Relaxed structures: Ta3CN2

Films of Ta3CN2 with (010) faces were cut to different thicknesses. Each has the bulk's composition, and bare surfaces. Indices refer to the conventional cell of the ordered crystal (Amm2). On the hexagonal axes of the simpler crystal in which C and N aren't told apart, (010) is of the type {10-10}. The in-plane lattice was held at the bulk's, and all atoms relaxed.

The (010) surface of Ta3CN2 (Amm2), 4.6 Å film, relaxed in PBEsol (VASP):
6
Lattice="2.9124 0 0 0 5.1702 0 0 0 16.5943" pbc="T T F"
N 0 1.507 6.547
Ta 1.456 0.162 6.925
Ta 0 2.466 8.297
C 0 4.536 8.297
Ta 1.456 0.162 9.67
N 0 1.507 10.047
